Relaxed structures: TaRu3B

One point defect at a time was put into TaRu3B: B vacancy; Ta-on-Ru antisite; Ta vacancy. The perfect cell has 35 atoms. Its lattice was held, and the atoms relaxed.

TaRu3B (Pm-3m), relaxed in PBEsol:
{"group": "Pm-3m", "cell": {"a": 4.026}, "sites": [["B", "1b", 0.5, 0.5, 0.5], ["Ru", "3c", 0, 0.5, 0.5], ["Ta", "1a", 0, 0, 0]]}

TaRu3B (Pm-3m), relaxed in r2SCAN+rVV10:
{"group": "Pm-3m", "cell": {"a": 4.033}, "sites": [["B", "1b", 0.5, 0.5, 0.5], ["Ru", "3c", 0, 0.5, 0.5], ["Ta", "1a", 0, 0, 0]]}

A neutral B vacancy in TaRu3B (Pm-3m), 35-atom cell, relaxed in r2SCAN:
{"group": "R-3", "cell": {"a": 15.124, "c": 7.001}, "sites": [["B", "18f", 0.044, 0.8125, 0.678], ["Ru", "9d", 0, 0.5, 0.5], ["Ru", "18f", 0.0213, 0.4038, 0.8291], ["Ru", "18f", 0.0228, 0.909, 0.8407], ["Ru", "18f", 0.0722, 0.2144, 0.5015], ["Ta", "3b", 0, 0, 0.5], ["Ta", "18f", 0.0469, 0.8117, 0.1646]]}

A neutral B vacancy in TaRu3B (Pm-3m), 35-atom cell, relaxed in PBEsol:
{"group": "R-3", "cell": {"a": 15.065, "c": 6.974}, "sites": [["B", "18f", 0.0438, 0.8125, 0.6784], ["Ru", "9d", 0, 0.5, 0.5], ["Ru", "18f", 0.021, 0.4036, 0.8291], ["Ru", "18f", 0.0227, 0.9094, 0.8412], ["Ru", "18f", 0.0723, 0.2145, 0.5016], ["Ta", "3b", 0, 0, 0.5], ["Ta", "18f", 0.047, 0.8114, 0.165]]}

A neutral B vacancy in TaRu3B (Pm-3m), 35-atom cell, relaxed in r2SCAN+rVV10:
{"group": "R-3", "cell": {"a": 15.088, "c": 6.985}, "sites": [["B", "18f", 0.0439, 0.8125, 0.6782], ["Ru", "9d", 0, 0.5, 0.5], ["Ru", "18f", 0.0212, 0.4038, 0.8292], ["Ru", "18f", 0.0228, 0.9091, 0.8408], ["Ru", "18f", 0.0723, 0.2145, 0.5015], ["Ta", "3b", 0, 0, 0.5], ["Ta", "18f", 0.0469, 0.8116, 0.1648]]}

A neutral Ta-on-Ru antisite in TaRu3B (Pm-3m), 35-atom cell, relaxed in r2SCAN:
35
Lattice="4.0422 -4.0422 -4.0422 -4.0422 0 -8.0844 0 8.0844 -4.0422" pbc="T T T"
Ru -0.001 2.035 -14.125
Ta 0.001 0.033 -12.164
Ta -0.001 4.009 -12.089
Ru -2.072 6.069 -12.121
Ta 0 -2.021 -10.105
Ru -2.073 0.005 -10.102
B -2.025 2.02 -10.104
Ru 0.001 2.007 -10.128
B 2 2.017 -10.104
Ru -2.021 4.042 -10.105
Ru 2.014 4.044 -10.111
Ru 0.001 6.043 -10.147
B -2.017 6.065 -10.107
Ru 2.083 -2.022 -8.079
Ta -0.002 0.027 -8.055
Ru -1.97 2.015 -8.09
Ru 2.021 2.021 -8.084
Ta 0.003 4.046 -8.097
Ru -2.008 6.062 -8.086
B 2.021 -2.021 -6.063
Ru -1.97 -0.005 -6.067
Ru 2.028 -0.002 -6.058
B -1.956 2.023 -6.062
Ru 0.019 1.997 -6.062
B 2.043 2.025 -6.064
Ru -1.962 4.046 -6.07
Ru 1.962 4.038 -6.057
Ru -0.019 6.087 -6.065
B 1.956 6.061 -6.065
Ta 0.002 8.058 -4.071
Ru 1.959 -2.02 -4.048
Ta 0 0 -4.042
Ru 2.008 2.022 -4.04
Ta -0.003 4.039 -4.03
Ru -0.001 2.041 -1.98

A neutral Ta-on-Ru antisite in TaRu3B (Pm-3m), 35-atom cell, relaxed in PBEsol:
35
Lattice="4.0262 -4.0262 -4.0262 -4.0262 0 -8.0524 0 8.0524 -4.0262" pbc="T T T"
Ru 0.002 2.021 -14.072
Ta 0 0.034 -12.118
Ru -2.052 6.045 -12.073
Ta 0 3.992 -12.039
Ta 0 -2.013 -10.065
Ru -2.052 0.005 -10.062
B -2.019 2.012 -10.065
Ru -0.002 2.006 -10.085
B 1.99 2.01 -10.065
Ru -2.013 4.026 -10.065
Ru 2.008 4.027 -10.07
B -2.007 6.04 -10.066
Ru 0.001 6.02 -10.098
Ru -1.974 2.008 -8.058
Ru 2.013 2.013 -8.052
Ta 0.003 4.029 -8.066
Ru -2.002 6.038 -8.054
Ru 2.063 -2.014 -8.047
Ta 0 0.029 -8.021
B 2.013 -2.013 -6.039
Ru -1.974 -0.005 -6.043
Ru 2.018 -0.001 -6.035
B -1.945 2.015 -6.038
Ru 0.021 1.99 -6.04
B 2.036 2.017 -6.04
Ru -1.964 4.029 -6.044
Ru 1.964 4.023 -6.035
B 1.945 6.037 -6.041
Ru -0.021 6.062 -6.039
Ta 0 8.023 -4.058
Ru 1.963 -2.012 -4.031
Ta 0 0 -4.026
Ru 2.002 2.014 -4.025
Ta -0.003 4.023 -4.013
Ru -0.001 2.032 -1.981

A neutral Ta-on-Ru antisite in TaRu3B (Pm-3m), 35-atom cell, relaxed in r2SCAN+rVV10:
35
Lattice="4.0326 -4.0326 -4.0326 -4.0326 0 -8.0651 0 8.0651 -4.0326" pbc="T T T"
Ru -0.001 2.028 -14.092
Ta 0.001 0.034 -12.138
Ta -0.001 3.998 -12.058
Ru -2.062 6.055 -12.091
Ta 0 -2.016 -10.081
Ru -2.063 0.005 -10.077
B -2.02 2.015 -10.081
Ru 0.001 2.005 -10.103
B 1.995 2.013 -10.08
Ru -2.016 4.033 -10.081
Ru 2.01 4.034 -10.087
Ru 0.001 6.03 -10.119
B -2.012 6.05 -10.082
Ru 2.073 -2.017 -8.06
Ru -1.971 2.011 -8.072
Ru 2.016 2.016 -8.065
Ta 0.003 4.036 -8.078
Ru -2.004 6.048 -8.067
Ta -0.001 0.029 -8.034
Ru -1.969 -0.005 -6.053
B 2.037 2.02 -6.05
Ru -1.962 4.037 -6.054
B 1.953 6.046 -6.05
B 2.016 -2.016 -6.049
Ru 2.023 -0.002 -6.044
B -1.953 2.019 -6.047
Ru 0.019 1.992 -6.049
Ru 1.962 4.028 -6.043
Ru -0.019 6.073 -6.049
Ta 0.001 8.036 -4.064
Ru 1.96 -2.015 -4.038
Ta 0 0 -4.033
Ru 2.004 2.017 -4.031
Ta -0.003 4.029 -4.02
Ru -0.001 2.036 -1.978

A neutral Ta vacancy in TaRu3B (Pm-3m), 35-atom cell, relaxed in r2SCAN:
{"group": "R-3", "cell": {"a": 15.124, "c": 7.001}, "sites": [["B", "3b", 0, 0, 0.5], ["B", "18f", 0.0469, 0.8115, 0.1647], ["Ru", "9e", 0, 0.5, 0], ["Ru", "18f", 0.0239, 0.9017, 0.3434], ["Ru", "18f", 0.0251, 0.4041, 0.3279], ["Ru", "18f", 0.075, 0.2232, 0.9984], ["Ta", "18f", 0.0492, 0.8114, 0.6636]]}

A neutral Ta vacancy in TaRu3B (Pm-3m), 35-atom cell, relaxed in PBEsol:
{"group": "R-3", "cell": {"a": 15.065, "c": 6.974}, "sites": [["B", "3b", 0, 0, 0.5], ["B", "18f", 0.047, 0.8113, 0.165], ["Ru", "9e", 0, 0.5, 0], ["Ru", "18f", 0.0238, 0.9018, 0.3428], ["Ru", "18f", 0.025, 0.4043, 0.3285], ["Ru", "18f", 0.0747, 0.2226, 0.9987], ["Ta", "18f", 0.049, 0.8114, 0.6644]]}

A neutral Ta vacancy in TaRu3B (Pm-3m), 35-atom cell, relaxed in r2SCAN+rVV10:
{"group": "R-3", "cell": {"a": 15.088, "c": 6.985}, "sites": [["B", "3b", 0, 0, 0.5], ["B", "18f", 0.047, 0.8115, 0.1648], ["Ru", "9e", 0, 0.5, 0], ["Ru", "18f", 0.0239, 0.9018, 0.3429], ["Ru", "18f", 0.025, 0.4041, 0.328], ["Ru", "18f", 0.0748, 0.2229, 0.9985], ["Ta", "18f", 0.0491, 0.8114, 0.6639]]}
